Y7CoI12 (R-3)

The starting structure is a calculated one from the Materials Cloud three-dimensional crystals database, as copied in the data set Massive Atomic Diversity.

We optimised the atoms and lattice with plane-wave HSE06 in our DFT code, keeping the symmetry. For comparison we relaxed it with the machine-learned potential MACE-MPA-0 and PBEsol (our DFT code).

Computing times, on virtual CPUs of a shared Intel Xeon server
Method | k-points | One run
HSE06 (our DFT code) | 3×3×3 | 2.5 min on 8 CPUs
PBEsol (our DFT code) | 3×3×3 | 84 s on 2 CPUs
r2SCAN (our DFT code) | 3×3×3 | 3.1 min on 2 CPUs
TASK (VASP) | 3×3×3 | not given
r2SCAN (our DFT code, second run) | 3×3×3 | 92 s on 2 CPUs
r2SCANh (our DFT code) | 2×2×2 | 3 min on 4 CPUs
MACE-MPA-0 | n/a | under 1 s on 1 CPU
One run is the wall time to compute the 20-atom cell from scratch, at fixed geometry with those k-points, plus any analysis of its bands, orbitals and charges, which differs between methods. Semilocal runs correct the energies, forces and stresses of r2SCANh (our DFT code) for a coarse k-mesh, and a single run's time leaves them out.

The properties listed below are for a state with no moment on Co. The formation energy's elemental references include the I2 molecule.

data_Y7CoI12
_symmetry_space_group_name_H-M 'R-3'
_symmetry_Int_Tables_number 148
_cell_length_a 15.537
_cell_length_b 15.537
_cell_length_c 10.892
_cell_angle_alpha 90
_cell_angle_beta 90
_cell_angle_gamma 120
loop_
_atom_site_label
_atom_site_fract_x
_atom_site_fract_y
_atom_site_fract_z
Co1 0 0 0.5
Y1 0 0 0
Y2 0.1125 0.1538 0.3661
I1 0.0182 0.4316 0.1553
I2 0.1767 0.0493 0.1623

At 0 K, PBEsol finds no imaginary vibration at the zone centre.

Formation energy (eV/atom): HSE06 gives −1.474, MACE-MPA-0 gives −1.384, PBEsol gives −1.434
Bulk modulus (GPa): MACE-MPA-0 gives 14, PBEsol gives 17
Shear modulus (GPa): MACE-MPA-0 gives 10, PBEsol gives 12